Relaxed structures: Cu2ZnSiTe4

In Cu2ZnSiTe4, one Zn atom in 4 was replaced by Cr or Mo. All runs used one cell of 32 atoms, in which the atoms and the lattice relaxed.

Cr substituting for Zn in Cu2ZnSiTe4 (I-42m), 1 in 4, spin-polarized, relaxed in r2SCAN:
{"group": "I-4m2", "cell": {"a": 8.488, "c": 23.729}, "sites": [["Cr", "2a", 0, 0, 0], ["Cu", "16j", 0.2492, 0.2494, 0.3749], ["Si", "4e", 0, 0, 0.2495], ["Si", "4f", 0, 0.5, 0.5009], ["Te", "8i", 0, 0.2412, 0.6854], ["Te", "8i", 0, 0.2421, 0.1849], ["Te", "8i", 0, 0.2585, 0.4355], ["Te", "8i", 0, 0.2609, 0.9344], ["Zn", "2b", 0, 0, 0.5], ["Zn", "2c", 0, 0.5, 0.25], ["Zn", "2d", 0, 0.5, 0.75]]}

Cr substituting for Zn in Cu2ZnSiTe4 (I-42m), 1 in 4, spin-polarized, relaxed in PBEsol:
{"group": "I-4m2", "cell": {"a": 8.424, "c": 23.473}, "sites": [["Cr", "2a", 0, 0, 0], ["Cu", "16j", 0.2498, 0.2499, 0.625], ["Si", "4e", 0, 0, 0.2499], ["Si", "4f", 0, 0.5, 0.5006], ["Te", "8i", 0, 0.2432, 0.1844], ["Te", "8i", 0, 0.2432, 0.6845], ["Te", "8i", 0, 0.2571, 0.4348], ["Te", "8i", 0, 0.2572, 0.9346], ["Zn", "2b", 0, 0, 0.5], ["Zn", "2c", 0, 0.5, 0.25], ["Zn", "2d", 0, 0.5, 0.75]]}

Mo substituting for Zn in Cu2ZnSiTe4 (I-42m), 1 in 4, spin-polarized, relaxed in r2SCAN:
{"group": "I-4m2", "cell": {"a": 8.503, "c": 23.663}, "sites": [["Cu", "16j", 0.2489, 0.2509, 0.3748], ["Mo", "2a", 0, 0, 0], ["Si", "4e", 0, 0, 0.2508], ["Si", "4f", 0, 0.5, 0.5009], ["Te", "8i", 0, 0.2416, 0.1859], ["Te", "8i", 0, 0.2435, 0.6845], ["Te", "8i", 0, 0.2515, 0.9349], ["Te", "8i", 0, 0.2586, 0.4353], ["Zn", "2b", 0, 0, 0.5], ["Zn", "2c", 0, 0.5, 0.25], ["Zn", "2d", 0, 0.5, 0.75]]}

Mo substituting for Zn in Cu2ZnSiTe4 (I-42m), 1 in 4, spin-polarized, relaxed in PBEsol:
{"group": "I-4m2", "cell": {"a": 8.439, "c": 23.458}, "sites": [["Cu", "16j", 0.2484, 0.2512, 0.3746], ["Mo", "2a", 0, 0, 0], ["Si", "4e", 0, 0, 0.251], ["Si", "4f", 0, 0.5, 0.5016], ["Te", "8i", 0, 0.2431, 0.1854], ["Te", "8i", 0, 0.2451, 0.6838], ["Te", "8i", 0, 0.2474, 0.9341], ["Te", "8i", 0, 0.2577, 0.4349], ["Zn", "2b", 0, 0, 0.5], ["Zn", "2c", 0, 0.5, 0.25], ["Zn", "2d", 0, 0.5, 0.75]]}
